Relaxed structures: SiGe

In SiGe, one Ge atom in 16 was replaced by P or As. All runs used one cell of 32 atoms, in which the atoms and the lattice relaxed.

P substituting for Ge in SiGe (F-43m), 1 in 16, relaxed in r2SCAN (GPAW):
{"group": "I-43m", "cell": {"a": 11.075}, "sites": [["Ge", "6b", 0, 0, 0.5], ["Ge", "24g", 0.0016, 0.2489, 0.7511], ["P", "2a", 0, 0, 0], ["Si", "8c", 0.1225, 0.1225, 0.1225], ["Si", "24g", 0.1246, 0.3741, 0.3741]]}

As substituting for Ge in SiGe (F-43m), 1 in 16, spin-polarized, relaxed in r2SCAN (GPAW):
{"group": "I-43m", "cell": {"a": 11.106}, "sites": [["As", "2a", 0, 0, 0], ["Ge", "6b", 0, 0, 0.5], ["Ge", "24g", 0.0015, 0.2501, 0.7499], ["Si", "8c", 0.1268, 0.1268, 0.1268], ["Si", "24g", 0.1247, 0.3747, 0.3747]]}
